Computed properties of Cu2Al2TeSeS2 (P1)

This crystal was modelled from CuBSe2 (I-42d) by making a 2 + 2 superlattice of Se and S (001) planes, then replacing B by Al, then replacing 50% of the Se by Te in an ordered pattern.

Method
VASP relaxed the cell in r2SCAN, with PBE PAW potentials (Al, S, Cu, Se, Te), a 500 eV cutoff, Gaussian smearing of 0.02 eV. That geometry also served for the hybrid HSE06 (VASP).

Computing times, on virtual CPUs of a shared Intel Xeon server
Method | k-points | One run
r2SCAN (VASP) | 5×5×2 | not given
r2SCAN (GPAW) | 5×5×2 | 12 min on 8 CPUs
r2SCAN-L (VASP) | 5×5×2 | not given
HSE12 (VASP) | 3×3×1 | not given
HSE06 (VASP) | 3×3×1 | not given
One run is the wall time to compute the 16-atom cell from scratch, at fixed geometry with those k-points, plus any analysis of its bands, orbitals and charges, which differs between methods.

Spin-orbit coupling is left out of the properties listed below, though the crystal holds Te. The formation energy's elemental references include the S8 molecule.

Properties
Property | r2SCAN | HSE06
Band gap (eV) | 1.67 | 2.33
Formation energy (eV/atom) | −0.750 | n/a
Volume per atom (Å³) | 21.21 | n/a
Harmonic-mean electron mass (m_e) | 0.227 | n/a

In r2SCAN the gap is direct in this ordered cell. Local-orbital LDA in the program GPAW disagrees on the band gap, giving 1.06 eV.

Stability
At 0 K, the machine-learned potential PET-MAD-S 1.6+D3(BJ) finds no imaginary vibration in a supercell of 64 atoms. Its r2SCAN energy of mixing from CuAlSeS and CuAlTeS in the P-4 structure is +6 meV/atom.

Structure
The crystal is triclinic (P1). Its primitive cell in extended XYZ format, in Å:
16
Lattice="0.0001 -5.5665 -0.0122 -5.5602 0.0001 -0.0162 -0.0322 -0.0242 -10.9628" pbc="T T T"
Al -2.769 -5.498 -8.007
Al -0.041 -2.748 -2.984
Al -2.677 -2.827 -10.976
Al -5.56 -5.554 -5.51
Cu -0.081 -2.85 -7.853
Cu -2.733 -0.087 -3.121
Cu -0.203 -0.041 -10.963
Cu -2.766 -2.775 -5.497
S -1.414 -1.287 -6.724
S -1.334 -4.167 -4.258
S -4.167 -4.221 -6.72
S -4.263 -1.41 -4.281
Te -4.153 -4.276 -1.516
Te -4.252 -1.427 -9.48
Se -1.409 -1.412 -1.535
Se -1.388 -4.17 -9.451